Relaxed structures: ZrTa3Pt2Ge4

The Ta and Zr atoms of ZrTa3Pt2Ge4 were arranged in different patterns on the sites that they share. All patterns used one cell of 20 atoms with 8 of these sites, and the atoms and the lattice relaxed.

ZrTa3Pt2Ge4 (P1), relaxed in r2SCAN:
20
Lattice="2.4296 1.8533 4.6884 0.0002 7.4172 -0.0017 -7.2818 -1.8556 4.6375" pbc="T T T"
Ge 0.15 1.854 1.265
Ge 0.15 5.562 1.264
Ta -2.325 1.853 2.705
Ta -2.324 5.561 2.704
Pt -0.154 3.708 2.897
Pt -0.154 7.416 2.896
Ge -3.632 -0.001 4.223
Ge -3.632 3.707 4.222
Ta -5.614 1.854 4.302
Ta -5.614 5.562 4.301
Ta 0.754 1.853 5.116
Ge -1.187 3.707 5.057
Ta 0.754 5.562 5.115
Ge -1.187 7.416 5.057
Pt -4.714 -0.001 6.46
Zr -2.539 1.854 6.499
Pt -4.714 3.707 6.459
Zr -2.539 5.562 6.498
Ge -4.999 1.853 8.101
Ge -4.999 5.561 8.1

ZrTa3Pt2Ge4 (P1), relaxed in PBEsol:
20
Lattice="2.3813 1.8617 4.6187 -0.0011 7.453 -0.0019 -7.2414 -1.8634 4.6224" pbc="T T T"
Ge 0.127 1.864 1.256
Ge 0.127 5.59 1.255
Ta -2.315 1.862 2.726
Ta -2.315 5.589 2.725
Pt -0.179 3.727 2.849
Pt -0.18 7.454 2.848
Ge -3.625 -0.001 4.187
Ge -3.626 3.726 4.186
Ta -5.58 1.863 4.303
Ta -5.581 5.59 4.302
Ta 0.715 1.863 5.008
Ge -1.199 3.725 5.021
Ta 0.715 5.589 5.007
Ge -1.2 7.452 5.02
Pt -4.705 -0.002 6.42
Zr -2.554 1.862 6.412
Pt -4.705 3.724 6.419
Zr -2.555 5.589 6.411
Ge -4.988 1.861 8.018
Ge -4.989 5.587 8.017

ZrTa3Pt2Ge4 (P1), P1 order with 50% unlike pairs, relaxed in PBEsol:
20
Lattice="2.2397 1.7655 4.7199 -0.0416 6.8495 0.0888 -7.8179 -1.5752 5.1839" pbc="T T T"
Ge 0.204 1.781 1.142
Ge 0.096 5.308 1.706
Ta -2.852 1.819 3.094
Pt -0.411 3.273 3.129
Zr -2.462 5.233 3.217
Pt -0.525 7.263 3.298
Ge -4.081 -0.008 4.494
Ge -4.062 3.609 4.687
Ta -6.234 5.191 4.677
Zr -6.035 1.825 4.768
Ta 0.575 1.868 5.312
Ta 0.351 5.206 5.325
Ge -1.58 3.432 5.353
Ge -1.572 7.062 5.533
Pt -5.109 -0.232 6.721
Ta -3.129 1.815 6.842
Pt -5.202 3.777 6.9
Ta -2.788 5.226 6.924
Ge -5.725 1.722 8.247
Ge -5.904 5.234 8.896

ZrTa3Pt2Ge4 (P1), P1 order with 44% unlike pairs, relaxed in r2SCAN:
20
Lattice="2.4243 1.8774 4.6309 -0.024 7.5278 0.0046 -7.2573 -1.8559 4.5656" pbc="T T T"
Ge 0.068 1.9 1.239
Ge 0.152 5.69 1.265
Ta -2.334 5.683 2.705
Zr -2.321 1.921 2.85
Pt -0.197 7.539 2.849
Pt -0.164 3.823 2.875
Ge -3.66 -0.057 4.146
Ge -3.627 3.888 4.192
Ta -5.635 5.649 4.157
Zr -5.569 1.911 4.31
Ta 0.706 1.845 5.004
Ta 0.705 5.699 5.027
Ge -1.271 7.513 5.032
Ge -1.218 3.758 5.098
Pt -4.732 -0.069 6.327
Pt -4.624 3.803 6.397
Ta -2.533 1.786 6.458
Ta -2.512 5.71 6.494
Ge -4.988 1.852 7.906
Ge -5.034 5.649 7.992

ZrTa3Pt2Ge4 (P1), P1 order with 44% unlike pairs, relaxed in PBEsol:
20
Lattice="2.3692 1.8962 4.5554 -0.0281 7.6105 0.004 -7.1749 -1.8725 4.5336" pbc="T T T"
Ge 0.041 1.936 1.23
Ge 0.118 5.743 1.261
Ta -2.317 5.755 2.716
Pt -0.189 3.861 2.813
Pt -0.198 7.632 2.776
Zr -2.304 1.936 2.852
Ge -3.638 -0.053 4.106
Ge -3.611 3.932 4.129
Ta -5.587 5.714 4.2
Zr -5.506 1.932 4.312
Ta 0.676 1.877 4.881
Ta 0.659 5.75 4.901
Ge -1.227 3.792 5.041
Ge -1.26 7.601 4.966
Pt -4.691 -0.058 6.298
Ta -2.524 1.803 6.347
Pt -4.586 3.834 6.342
Ta -2.513 5.773 6.368
Ge -4.934 1.881 7.811
Ge -4.966 5.701 7.888

ZrTa3Pt2Ge4 (P-1), relaxed in PBEsol:
{"group": "P-1", "cell": {"a": 5.443, "b": 7.712, "c": 8.63, "alpha": 101.93, "beta": 90.84, "gamma": 110.39}, "sites": [["Ge", "2i", 0.1296, 0.8302, 0.6004], ["Ge", "2i", 0.1849, 0.9634, 0.0528], ["Ge", "2i", 0.3149, 0.5334, 0.9363], ["Ge", "2i", 0.3819, 0.6764, 0.404], ["Pt", "2i", 0.1369, 0.6887, 0.167], ["Pt", "2i", 0.3832, 0.8134, 0.8244], ["Ta", "2i", 0.2217, 0.4437, 0.6056], ["Ta", "2i", 0.2583, 0.0367, 0.3908], ["Ta", "2i", 0.2861, 0.1684, 0.8027], ["Zr", "2i", 0.1919, 0.3327, 0.1893]]}
